Relaxed structures: CaTiPb2O6

In CaTiPb2O6, every Ti atom was replaced by Zr or Hf. Each began in the structure of CaTiPb2O6, and the atoms and the lattice relaxed within its symmetry.

CaTiPb2O6 (F-43m), unstable to distortion according to a learned potential, relaxed in OFR2 (VASP):
{"group": "F-43m", "cell": {"a": 8.091}, "sites": [["Ca", "4d", 0.25, 0.25, 0.75], ["O", "24f", 0, 0, 0.2612], ["Pb", "4a", 0, 0, 0], ["Pb", "4c", 0.25, 0.25, 0.25], ["Ti", "4b", 0, 0, 0.5]]}

CaTiPb2O6 (F-43m), unstable to distortion according to a learned potential, relaxed in LDA (SIESTA):
{"group": "F-43m", "cell": {"a": 8.052}, "sites": [["Ca", "4d", 0.25, 0.25, 0.75], ["O", "24f", 0, 0, 0.2624], ["Pb", "4a", 0, 0, 0], ["Pb", "4c", 0.25, 0.25, 0.25], ["Ti", "4b", 0, 0, 0.5]]}

CaZrPb2O6 (F-43m), unstable to distortion according to a learned potential, relaxed in LDA (SIESTA):
{"group": "F-43m", "cell": {"a": 8.286}, "sites": [["Ca", "4d", 0.25, 0.25, 0.75], ["O", "24f", 0, 0, 0.2548], ["Pb", "4a", 0, 0, 0], ["Pb", "4c", 0.25, 0.25, 0.25], ["Zr", "4b", 0, 0, 0.5]]}

CaHfPb2O6 (F-43m), unstable to distortion according to a learned potential, relaxed in OFR2 (VASP):
{"group": "F-43m", "cell": {"a": 8.287}, "sites": [["Ca", "4d", 0.25, 0.25, 0.75], ["Hf", "4b", 0, 0, 0.5], ["O", "24f", 0, 0, 0.2549], ["Pb", "4a", 0, 0, 0], ["Pb", "4c", 0.25, 0.25, 0.25]]}

CaHfPb2O6 (F-43m), unstable to distortion according to a learned potential, relaxed in LDA (SIESTA):
{"group": "F-43m", "cell": {"a": 8.248}, "sites": [["Ca", "4d", 0.25, 0.25, 0.75], ["Hf", "4b", 0, 0, 0.5], ["O", "24f", 0, 0, 0.2559], ["Pb", "4a", 0, 0, 0], ["Pb", "4c", 0.25, 0.25, 0.25]]}

CaZrPb2O6 (F-43m), held on the lattice of CaTiPb2O6, relaxed in HSE06 (VASP):
{"group": "F-43m", "cell": {"a": 8.078}, "sites": [["Ca", "4d", 0.25, 0.25, 0.75], ["O", "24f", 0, 0, 0.2527], ["Pb", "4a", 0, 0, 0], ["Pb", "4c", 0.25, 0.25, 0.25], ["Zr", "4b", 0, 0, 0.5]]}

CaZrPb2O6 (F-43m), held on the lattice of CaTiPb2O6, relaxed in PBEsol (VASP):
{"group": "F-43m", "cell": {"a": 8.089}, "sites": [["Ca", "4d", 0.25, 0.25, 0.75], ["O", "24f", 0, 0, 0.2533], ["Pb", "4a", 0, 0, 0], ["Pb", "4c", 0.25, 0.25, 0.25], ["Zr", "4b", 0, 0, 0.5]]}

CaZrPb2O6 (F-43m), held on the lattice of CaTiPb2O6, relaxed in r2SCAN (VASP):
{"group": "F-43m", "cell": {"a": 8.113}, "sites": [["Ca", "4d", 0.25, 0.25, 0.75], ["O", "24f", 0, 0, 0.253], ["Pb", "4a", 0, 0, 0], ["Pb", "4c", 0.25, 0.25, 0.25], ["Zr", "4b", 0, 0, 0.5]]}

CaZrPb2O6 (F-43m), held on the lattice of CaTiPb2O6, relaxed in LDA (SIESTA):
{"group": "F-43m", "cell": {"a": 8.052}, "sites": [["Ca", "4d", 0.25, 0.25, 0.75], ["O", "24f", 0, 0, 0.2542], ["Pb", "4a", 0, 0, 0], ["Pb", "4c", 0.25, 0.25, 0.25], ["Zr", "4b", 0, 0, 0.5]]}
